Crystal record: Rh2AuAl (P4/mmm)

Rh2AuAl was modelled from Rh2NiAl (P4/mmm) by replacing Ni by Cu, then replacing Cu by Au.

We optimised the atoms and lattice with plane-wave r2SCAN in our DFT code, keeping the symmetry. For comparison we relaxed it with the hybrid HSE06 (our DFT code) and the hybrid HISS (our DFT code).

Computing times, on virtual CPUs of a shared Intel Xeon server
Method | k-points | One run
r2SCAN (our DFT code) | 10×10×13 | 2 min on 1 CPU
r2SCAN (VASP) | 10×10×13 | not given
v2-sregTM (VASP) | 10×10×13 | not given
MS2 (VASP) | 10×10×13 | not given
HSE06 (our DFT code) | 8×8×11 | 81 s on 4 CPUs
HISS (our DFT code) | 8×8×11 | 74 s on 4 CPUs
PBEsol+DMFT (w2dynamics) | 18×14×14 | not given
One run is the wall time to compute the 4-atom cell from scratch, at fixed geometry with those k-points, plus any analysis of its bands, orbitals and charges, which differs between methods. DMFT's k-points and times are for primitive cells, which can have fewer atoms, and one run covers its bands and all the iterations of its loop.

The Fermi velocity is from interpolated bands, which at times puts it 10 to 20% too low. HSE06 tends to make a metal's bands too wide and its moments too large, so a GGA is often nearer to measurement. HISS tends to make a metal's bands too wide and its moments too large, so a GGA is often nearer to measurement. HISS is a doubly range-separated hybrid on PBE, with exact exchange only at middle range. The density of states is a broadened average over interpolated bands, and can be 20% or more from the value at the Fermi level itself.

data_Rh2AuAl
_symmetry_space_group_name_H-M 'P4/mmm'
_symmetry_Int_Tables_number 123
_cell_length_a 4.306
_cell_length_b 4.306
_cell_length_c 3.148
_cell_angle_alpha 90
_cell_angle_beta 90
_cell_angle_gamma 90
loop_
_atom_site_label
_atom_site_fract_x
_atom_site_fract_y
_atom_site_fract_z
Al1 0.5 0.5 0
Au1 0 0 0
Rh1 0 0.5 0.5

Property | r2SCAN | HSE06 | HISS
Formation energy (eV/atom) | −0.393 | −0.478 | n/a
Volume per atom (Å³) | 14.59 | 14.46 | 14.33
Density of states at E_F (states/eV per atom) | 0.92 | 0.73 | 0.65
Highest phonon at Γ (cm⁻¹) | 248 | 250 | 256
Mean Fermi velocity (10⁵ m/s) | 3.1 | 3.8 | 4.1

It has no band gap in r2SCAN, and the states at the Fermi level are mainly Rh d. It has none in HSE06 or HISS either. The machine-learned potential MACE-MPA-0 has no result, as it relaxes the crystal to another structure. Dynamical mean-field theory (PBEsol+DMFT in w2dynamics; U = 4.5 eV and J = 0.67 eV on Rh d) describes the paramagnet at 600 K. Such results depend on U and J. The paramagnet is a Fermi liquid. It has a mass enhancement of 1.2 and no large unscreened d moment.

At 0 K, r2SCAN finds no imaginary vibration at the zone centre, though HSE06 finds it unstable against strain.